Relaxed structures: Ba4SeTe3

One point defect at a time was put into Ba4SeTe3: Ba vacancy (site 1 of 3); Ba vacancy (site 3 of 3). The perfect cell has 32 atoms. Its lattice was held, and the atoms relaxed.

A neutral Ba vacancy (site 1 of 3) in Ba4SeTe3 (Pmmm), 32-atom cell, spin-polarized, relaxed in r2SCAN:
{"group": "Fmmm", "cell": {"a": 13.951, "b": 19.653, "c": 19.716}, "sites": [["Ba", "4b", 0, 0, 0.5], ["Ba", "8c", 0, 0.25, 0.25], ["Ba", "8h", 0, 0.2469, 0], ["Ba", "8i", 0, 0, 0.2483], ["Ba", "32p", 0.2483, 0.1248, 0.1316], ["Se", "8d", 0.25, 0, 0.25], ["Se", "8f", 0.25, 0.25, 0.25], ["Te", "8e", 0.25, 0.25, 0], ["Te", "8g", 0.244, 0, 0.5], ["Te", "16m", 0, 0.1249, 0.3747], ["Te", "16m", 0, 0.126, 0.1275]]}

A neutral Ba vacancy (site 1 of 3) in Ba4SeTe3 (Pmmm), 32-atom cell, spin-polarized, relaxed in PBEsol (doubtful):
{"group": "Fmmm", "cell": {"a": 13.719, "b": 19.326, "c": 19.39}, "sites": [["Ba", "4b", 0, 0, 0.5], ["Ba", "8c", 0, 0.25, 0.25], ["Ba", "8h", 0, 0.2471, 0], ["Ba", "8i", 0, 0, 0.2485], ["Ba", "32p", 0.2486, 0.1245, 0.1313], ["Se", "8d", 0.25, 0, 0.25], ["Se", "8f", 0.25, 0.25, 0.25], ["Te", "8e", 0.25, 0.25, 0], ["Te", "8g", 0.2447, 0, 0.5], ["Te", "16m", 0, 0.125, 0.3748], ["Te", "16m", 0, 0.1258, 0.1271]]}

A neutral Ba vacancy (site 3 of 3) in Ba4SeTe3 (Pmmm), 32-atom cell, spin-polarized, relaxed in r2SCAN:
{"group": "Fmm2", "cell": {"a": 13.951, "b": 19.653, "c": 19.716}, "sites": [["Ba", "4a", 0, 0, 0.013], ["Ba", "4a", 0, 0, 0.5106], ["Ba", "4a", 0, 0, 0.7435], ["Ba", "8c", 0, 0.2474, 0.5059], ["Ba", "8c", 0, 0.249, 0.2411], ["Ba", "16e", 0.2436, 0.1246, 0.1263], ["Ba", "16e", 0.2492, 0.1237, 0.8746], ["Se", "8c", 0, 0.1246, 0.6256], ["Se", "8c", 0, 0.1351, 0.1166], ["Te", "8b", 0.25, 0.25, 0.0001], ["Te", "8b", 0.25, 0.25, 0.25], ["Te", "8c", 0, 0.1236, 0.3765], ["Te", "8c", 0, 0.1258, 0.8754], ["Te", "8d", 0.2479, 0, 0.7498], ["Te", "8d", 0.2497, 0, 0.0018]]}

A neutral Ba vacancy (site 3 of 3) in Ba4SeTe3 (Pmmm), 32-atom cell, spin-polarized, relaxed in PBEsol (doubtful):
{"group": "Fmm2", "cell": {"a": 13.719, "b": 19.326, "c": 19.39}, "sites": [["Ba", "4a", 0, 0, 0.0132], ["Ba", "4a", 0, 0, 0.5085], ["Ba", "4a", 0, 0, 0.7428], ["Ba", "8c", 0, 0.2472, 0.5056], ["Ba", "8c", 0, 0.2485, 0.242], ["Ba", "16e", 0.2442, 0.1247, 0.1262], ["Ba", "16e", 0.2492, 0.124, 0.3747], ["Se", "8c", 0, 0.1246, 0.6256], ["Se", "8c", 0, 0.1346, 0.117], ["Te", "8b", 0.25, 0.25, 0.0001], ["Te", "8b", 0.25, 0.25, 0.2503], ["Te", "8c", 0, 0.1245, 0.8755], ["Te", "8c", 0, 0.1254, 0.3768], ["Te", "8d", 0.2468, 0, 0.7499], ["Te", "8d", 0.2497, 0, 0.0013]]}
